Relaxed structures: S

In pure S, a fraction x of the S atoms was replaced by Se. Every composition used one cell of 4 atoms, and the atoms and the lattice relaxed.

S (Pm-3m), relaxed in r2SCAN+D3(BJ) (VASP):
{"group": "Pm-3m", "cell": {"a": 2.554}, "sites": [["S", "1b", 0.5, 0.5, 0.5]]}

SeS3 (Im-3m), unstable to distortion according to a learned potential, relaxed in LDA (GPAW):
{"group": "Im-3m", "cell": {"a": 5.186}, "sites": [["S", "6b", 0, 0, 0.5], ["Se", "2a", 0, 0, 0]]}

SeS3 (Im-3m), unstable to distortion according to a learned potential, relaxed in AM05 (VASP):
{"group": "Im-3m", "cell": {"a": 5.219}, "sites": [["S", "6b", 0, 0, 0.5], ["Se", "2a", 0, 0, 0]]}

SeS (P4/mmm), relaxed in LDA (GPAW):
{"group": "P4/mmm", "cell": {"a": 3.692, "c": 2.746}, "sites": [["S", "1b", 0, 0, 0.5], ["Se", "1d", 0.5, 0.5, 0.5]]}

SeS (P4/mmm), relaxed in AM05 (VASP):
{"group": "P4/mmm", "cell": {"a": 3.704, "c": 2.79}, "sites": [["S", "1b", 0, 0, 0.5], ["Se", "1d", 0.5, 0.5, 0.5]]}

Se3S (Im-3m), unstable to distortion according to a learned potential, relaxed in LDA (GPAW):
{"group": "Im-3m", "cell": {"a": 5.423}, "sites": [["S", "2a", 0, 0, 0], ["Se", "6b", 0, 0, 0.5]]}

Se3S (Im-3m), unstable to distortion according to a learned potential, relaxed in AM05 (VASP):
{"group": "Im-3m", "cell": {"a": 5.464}, "sites": [["S", "2a", 0, 0, 0], ["Se", "6b", 0, 0, 0.5]]}

Se (Pm-3m), relaxed in LDA (GPAW):
{"group": "Pm-3m", "cell": {"a": 2.765}, "sites": [["Se", "1b", 0.5, 0.5, 0.5]]}

Se (Pm-3m), relaxed in AM05 (VASP):
{"group": "Pm-3m", "cell": {"a": 2.787}, "sites": [["Se", "1b", 0.5, 0.5, 0.5]]}
